Relaxed structures: Co4PtNi15

The amount of Pd in Co4PtNi15 was varied, by putting it in place of one Co atom (site 2 of 2) in cells of 40 and 20 atoms. In each cell the atoms and the lattice relaxed.

Co4PtNi15 (P4/mmm), spin-polarized, relaxed in r2SCAN:
{"group": "P4/mmm", "cell": {"a": 3.561, "c": 17.159}, "sites": [["Co", "2g", 0, 0, 0.2051], ["Co", "2g", 0, 0, 0.4021], ["Ni", "1c", 0.5, 0.5, 0], ["Ni", "2e", 0, 0.5, 0.5], ["Ni", "2h", 0.5, 0.5, 0.2052], ["Ni", "2h", 0.5, 0.5, 0.4018], ["Ni", "4i", 0, 0.5, 0.108], ["Ni", "4i", 0, 0.5, 0.3036], ["Pt", "1a", 0, 0, 0]]}

Co4PtNi15 (P4/mmm), spin-polarized, relaxed in HSE06:
{"group": "P4/mmm", "cell": {"a": 3.636, "c": 17.323}, "sites": [["Co", "2g", 0, 0, 0.2066], ["Co", "2g", 0, 0, 0.4026], ["Ni", "1c", 0.5, 0.5, 0], ["Ni", "2e", 0, 0.5, 0.5], ["Ni", "2h", 0.5, 0.5, 0.2062], ["Ni", "2h", 0.5, 0.5, 0.4022], ["Ni", "4i", 0, 0.5, 0.1079], ["Ni", "4i", 0, 0.5, 0.3051], ["Pt", "1a", 0, 0, 0]]}

Pd substituting for Co (site 2 of 2) in Co4PtNi15 (P4/mmm), 12.5% Pd, spin-polarized, relaxed in r2SCAN:
{"group": "I4mm", "cell": {"a": 5.036, "c": 34.683}, "sites": [["Co", "2a", 0, 0, 0.1012], ["Co", "2a", 0, 0, 0.3003], ["Co", "2a", 0, 0, 0.3983], ["Co", "2a", 0, 0, 0.6013], ["Co", "2a", 0, 0, 0.7008], ["Co", "2a", 0, 0, 0.8001], ["Co", "2a", 0, 0, 0.8979], ["Ni", "4b", 0, 0.5, 0.1012], ["Ni", "4b", 0, 0.5, 0.2008], ["Ni", "4b", 0, 0.5, 0.3006], ["Ni", "4b", 0, 0.5, 0.3979], ["Ni", "4b", 0, 0.5, 0.4996], ["Ni", "8c", 0.2454, 0.2454, 0.7522], ["Ni", "8c", 0.2456, 0.2456, 0.6496], ["Ni", "8c", 0.2497, 0.2497, 0.053], ["Ni", "8c", 0.2499, 0.2499, 0.4461], ["Ni", "8c", 0.2499, 0.2499, 0.3492], ["Pd", "2a", 0, 0, 0.201], ["Pt", "2a", 0, 0, 0.4996], ["Pt", "2a", 0, 0, 0.9993]]}

Pd substituting for Co (site 2 of 2) in Co4PtNi15 (P4/mmm), 12.5% Pd, spin-polarized, relaxed in PBEsol:
{"group": "I4mm", "cell": {"a": 4.971, "c": 34.928}, "sites": [["Co", "2a", 0, 0, 0.1015], ["Co", "2a", 0, 0, 0.2997], ["Co", "2a", 0, 0, 0.3984], ["Co", "2a", 0, 0, 0.6011], ["Co", "2a", 0, 0, 0.7008], ["Co", "2a", 0, 0, 0.8001], ["Co", "2a", 0, 0, 0.8982], ["Ni", "4b", 0, 0.5, 0.1015], ["Ni", "4b", 0, 0.5, 0.2008], ["Ni", "4b", 0, 0.5, 0.3004], ["Ni", "4b", 0, 0.5, 0.3977], ["Ni", "4b", 0, 0.5, 0.4997], ["Ni", "8c", 0.245, 0.245, 0.7518], ["Ni", "8c", 0.2451, 0.2451, 0.6499], ["Ni", "8c", 0.2496, 0.2496, 0.349], ["Ni", "8c", 0.2496, 0.2496, 0.053], ["Ni", "8c", 0.2499, 0.2499, 0.4462], ["Pd", "2a", 0, 0, 0.2009], ["Pt", "2a", 0, 0, 0.4997], ["Pt", "2a", 0, 0, 0.9995]]}

Pd substituting for Co (site 2 of 2) in Co4PtNi15 (P4/mmm), 25% Pd, spin-polarized, relaxed in r2SCAN:
20
Lattice="3.5737 0 0 0 3.5737 0 0 0 17.3785" pbc="T T T"
Ni 1.787 0 1.818
Ni 0 1.787 1.818
Co 0 0 3.489
Ni 1.787 1.787 3.482
Ni 1.787 0 5.142
Ni 0 1.787 5.142
Pd 0 0 6.986
Ni 1.787 1.787 6.979
Ni 1.787 0 8.824
Ni 0 1.787 8.824
Co 0 0 10.465
Ni 1.787 1.787 10.479
Ni 1.787 0 12.159
Ni 0 1.787 12.159
Co 0 0 13.85
Ni 1.787 1.787 13.842
Ni 1.787 0 15.503
Ni 0 1.787 15.503
Pt 0 0 17.345
Ni 1.787 1.787 17.355

Pd substituting for Co (site 2 of 2) in Co4PtNi15 (P4/mmm), 25% Pd, spin-polarized, relaxed in PBEsol:
20
Lattice="3.5242 0 0 0 3.5242 0 0 0 17.5399" pbc="T T T"
Ni 1.762 0 1.83
Ni 0 1.762 1.83
Co 0 0 3.523
Ni 1.762 1.762 3.516
Ni 1.762 0 5.199
Ni 0 1.762 5.199
Pd 0 0 7.048
Ni 1.762 1.762 7.04
Ni 1.762 0 8.893
Ni 0 1.762 8.893
Co 0 0 10.551
Ni 1.762 1.762 10.579
Ni 1.762 0 12.272
Ni 0 1.762 12.272
Co 0 0 13.987
Ni 1.762 1.762 13.965
Ni 1.762 0 15.656
Ni 0 1.762 15.656
Pt 0 0 17.51
Ni 1.762 1.762 17.519
